Pd2In3Al (Cmmm)

Pd2In3Al was derived from Pt2In3Al (Cmmm; itself made from PtIn2 by substitution) by replacing Pt by Pd.

Structure relaxed by PBEsol in the program VASP. Relaxed separately: the machine-learned potential PET-OMat-S.

Computing times, on virtual CPUs of a shared server
Method | k-points | One run
PBEsol (VASP) | 4×4×7 | 2.7 min on 2 CPUs
PET-OMat-S | n/a | under 1 s on 1 CPU
One run is the wall time to compute the 12-atom cell from scratch, at fixed geometry with those k-points, plus any analysis of its bands, orbitals and charges, which differs between methods.

The density of states is a broadened average over interpolated bands, and can be 20% or more from the value at the Fermi level itself.

The crystal is orthorhombic (Cmmm). Its primitive cell in POSCAR format:
Pd2In3Al
1.0
7.6452 0.0005 0
-2.5546 7.2058 0
0 0 4.4301
Al In Pd
2 6 4
Direct
0.6248 0.3752 0
0.3752 0.6248 0
0.6241 0.8728 0.5
0.3759 0.1272 0.5
0.1255 0.8745 0
0.8745 0.1255 0
0.1272 0.3759 0.5
0.8728 0.6241 0.5
0.7316 0.7316 0
0.2555 0.7445 0.5
0.7445 0.2555 0.5
0.2684 0.2684 0

Method | Formation energy (eV/atom) | Volume per atom (Å³) | Bulk modulus (GPa) | Density of states within 0.4 eV of E_F (states/eV per atom)
PBEsol | −0.433 | 20.34 | n/a | 0.39
PET-OMat-S | −0.415 | 21.38 | 74 | n/a

It has no band gap in PBEsol, and the states at the Fermi level are mainly In p, Pd d and Pd p.

At 0 K, PET-OMat-S finds no imaginary vibration in a supercell of 24 atoms.